Relaxed structures: GaAl2N2P

In GaAl2N2P, one Al atom in 8 (site 3 of 4) was replaced by Sc, Ge or Sn. All runs used one cell of 24 atoms, in which the atoms and the lattice relaxed.

GaAl2N2P (P1), relaxed in r2SCAN:
24
Lattice="0.0164 -3.3671 5.5129 -0.0167 -3.3671 -5.5129 8.8194 1.6839 0.027" pbc="T T T"
N 2.017 -3.367 -4.791
Al 1.971 -3.368 -2.942
Al 7.562 -3.367 -2.877
Al 5.146 -1.683 -2.92
N 6.859 -1.683 -2.188
P 0.825 -5.051 -2.043
P 4.007 -3.366 -1.999
P 0.825 -1.684 -2.043
Ga 6.845 -5.05 -0.11
Ga 6.845 -1.683 -0.11
Ga 0.976 -5.051 0.229
Ga 0.976 -1.684 0.229
Al 3.974 -3.367 0.315
Al 3.975 0 0.315
N 4.949 -5.05 0.713
N 2.033 -3.367 0.722
N 7.729 -3.367 0.69
N 4.949 -1.683 0.713
N 7.729 0 0.69
Al 1.987 -3.368 2.571
Al 7.579 -3.367 2.636
Al 5.162 -1.683 2.593
N 6.876 -1.683 3.325
P 4.023 -3.366 3.514

GaAl2N2P (P1), relaxed in PBEsol:
24
Lattice="0.0204 -3.3602 5.5158 -0.0208 -3.3601 -5.5157 8.8221 1.6807 0.0334" pbc="T T T"
N 2.011 -3.36 -4.801
Al 1.968 -3.361 -2.946
Al 7.559 -3.359 -2.876
Al 5.151 -1.679 -2.923
N 6.864 -1.679 -2.176
P 0.817 -5.041 -2.035
P 4.001 -3.359 -1.991
P 0.818 -1.681 -2.035
Ga 6.85 -5.04 -0.111
Ga 6.851 -1.679 -0.111
Ga 0.972 -5.041 0.241
Ga 0.973 -1.68 0.241
Al 3.977 -3.36 0.33
Al 3.977 0 0.33
N 4.957 -5.04 0.709
N 2.031 -3.361 0.715
N 7.732 -3.36 0.69
N 4.957 -1.68 0.709
N 7.732 0.001 0.69
Al 1.989 -3.361 2.569
Al 7.58 -3.359 2.639
Al 5.172 -1.679 2.593
N 6.884 -1.679 3.339
P 4.022 -3.359 3.525

Sc substituting for Al (site 3 of 4) in GaAl2N2P (P1), 1 in 8, relaxed in r2SCAN:
24
Lattice="0.0122 -3.4068 5.4904 -0.0124 -3.4069 -5.4904 8.9424 1.7036 0.0195" pbc="T T T"
N 1.838 -3.41 -4.737
Al 1.876 -3.411 -2.893
Al 7.657 -3.41 -2.876
Al 5.264 -1.615 -2.917
P 4.06 -3.404 -2.172
N 6.976 -1.699 -2.186
P 0.823 -5.166 -2.051
P 0.845 -1.656 -2.022
Ga 6.966 -5.079 -0.111
Ga 6.959 -1.729 -0.11
Ga 0.944 -5.117 0.227
Al 4.079 -3.407 0.229
Ga 0.921 -1.698 0.251
Sc 4.009 0.001 0.552
N 5.123 -4.963 0.693
N 2.095 -3.414 0.668
N 7.878 -3.389 0.68
N 5.113 -1.848 0.693
N 7.801 -0.011 0.676
Al 2.053 -3.411 2.518
Al 7.714 -3.4 2.622
Al 5.269 -1.789 2.574
N 6.976 -1.705 3.31
P 4.061 -3.407 3.542

Sc substituting for Al (site 3 of 4) in GaAl2N2P (P1), 1 in 8, relaxed in PBEsol:
24
Lattice="0.0159 -3.3994 5.4854 -0.0168 -3.3993 -5.4853 8.9301 1.7008 0.0261" pbc="T T T"
N 1.842 -3.402 -4.741
Al 1.863 -3.404 -2.889
Al 7.635 -3.402 -2.872
Al 5.254 -1.599 -2.913
P 4.049 -3.395 -2.17
N 6.968 -1.693 -2.173
P 0.812 -5.164 -2.047
P 0.84 -1.644 -2.013
Ga 6.959 -5.069 -0.112
Ga 6.951 -1.723 -0.112
Ga 0.947 -5.105 0.233
Al 4.072 -3.399 0.228
Ga 0.921 -1.697 0.261
Sc 4.008 0.002 0.586
N 5.117 -4.956 0.688
N 2.091 -3.408 0.654
N 7.868 -3.381 0.677
N 5.106 -1.838 0.687
N 7.791 -0.01 0.673
Al 2.062 -3.404 2.512
Al 7.703 -3.392 2.621
Al 5.262 -1.795 2.572
N 6.97 -1.701 3.317
P 4.051 -3.398 3.575

Ge substituting for Al (site 3 of 4) in GaAl2N2P (P1), 1 in 8, relaxed in r2SCAN:
24
Lattice="0.0147 -3.3959 5.5036 -0.0238 -3.3962 -5.5037 8.9141 1.71 0.0309" pbc="T T T"
N 1.912 -3.409 -4.788
Al 1.97 -3.402 -2.937
Al 7.636 -3.387 -2.868
Al 5.218 -1.674 -2.9
N 6.935 -1.686 -2.176
P 0.825 -5.099 -2.051
P 4.043 -3.38 -2.034
P 0.832 -1.704 -2.041
Ga 6.944 -5.06 -0.102
Ga 6.935 -1.706 -0.103
Ga 0.952 -5.083 0.23
Ga 0.94 -1.717 0.237
Al 4.014 -3.387 0.287
Ge 4.001 0.004 0.324
N 5.063 -4.982 0.72
N 2.063 -3.4 0.718
N 7.836 -3.37 0.693
N 5.044 -1.777 0.725
N 7.78 0 0.691
Al 1.992 -3.403 2.567
Al 7.665 -3.384 2.636
Al 5.234 -1.698 2.611
N 6.954 -1.688 3.33
P 4.05 -3.386 3.518

Ge substituting for Al (site 3 of 4) in GaAl2N2P (P1), 1 in 8, relaxed in PBEsol:
24
Lattice="0.018 -3.3916 5.5012 -0.0261 -3.3918 -5.5012 8.9055 1.7065 0.0355" pbc="T T T"
N 1.924 -3.403 -4.791
Al 1.97 -3.398 -2.933
Al 7.623 -3.383 -2.864
Al 5.214 -1.673 -2.898
N 6.933 -1.685 -2.164
P 0.818 -5.092 -2.044
P 4.04 -3.377 -2.022
P 0.824 -1.703 -2.034
Ga 6.941 -5.056 -0.105
Ga 6.932 -1.703 -0.106
Ga 0.954 -5.075 0.24
Ga 0.94 -1.714 0.247
Al 4.009 -3.383 0.302
Ge 4.001 0.006 0.328
N 5.055 -4.995 0.714
N 2.056 -3.393 0.71
N 7.825 -3.368 0.69
N 5.04 -1.763 0.719
N 7.775 0 0.689
Al 1.987 -3.4 2.565
Al 7.653 -3.381 2.635
Al 5.234 -1.697 2.609
N 6.955 -1.688 3.339
P 4.044 -3.382 3.517

Sn substituting for Al (site 3 of 4) in GaAl2N2P (P1), 1 in 8, relaxed in r2SCAN:
24
Lattice="0.0097 -3.4198 5.5287 -0.0201 -3.4204 -5.5291 9.0061 1.7237 0.0237" pbc="T T T"
N 1.778 -3.438 -4.757
Al 1.94 -3.428 -2.912
Al 7.73 -3.412 -2.881
Al 5.312 -1.684 -2.921
N 7.025 -1.698 -2.184
P 4.084 -3.404 -2.079
P 0.834 -5.16 -2.049
P 0.842 -1.696 -2.035
Ga 7.041 -5.08 -0.1
Ga 7.025 -1.728 -0.099
Ga 0.923 -5.123 0.24
Al 4.089 -3.409 0.288
Ga 0.899 -1.728 0.25
Sn 4.01 0.02 0.336
N 5.198 -4.949 0.724
N 2.076 -3.426 0.689
N 7.929 -3.384 0.7
N 5.168 -1.849 0.726
N 7.849 -0.006 0.697
Al 1.988 -3.43 2.534
Al 7.756 -3.405 2.649
Al 5.318 -1.711 2.613
N 7.033 -1.698 3.348
P 4.079 -3.411 3.405

Sn substituting for Al (site 3 of 4) in GaAl2N2P (P1), 1 in 8, relaxed in PBEsol:
24
Lattice="0.0125 -3.4148 5.5245 -0.0238 -3.4156 -5.525 9.0026 1.7224 0.0291" pbc="T T T"
N 1.782 -3.433 -4.758
Al 1.94 -3.423 -2.906
Al 7.721 -3.405 -2.876
Al 5.311 -1.684 -2.916
N 7.026 -1.695 -2.17
P 4.079 -3.398 -2.064
P 0.827 -5.154 -2.041
P 0.833 -1.693 -2.027
Ga 7.043 -5.073 -0.102
Ga 7.026 -1.723 -0.102
Ga 0.924 -5.114 0.249
Al 4.082 -3.403 0.304
Ga 0.898 -1.728 0.26
Sn 4.011 0.022 0.336
N 5.2 -4.946 0.72
N 2.069 -3.42 0.679
N 7.925 -3.378 0.698
N 5.17 -1.84 0.722
N 7.847 -0.004 0.696
Al 1.981 -3.427 2.53
Al 7.747 -3.4 2.648
Al 5.321 -1.704 2.614
P 4.073 -3.405 3.399
N 7.038 -1.695 3.357
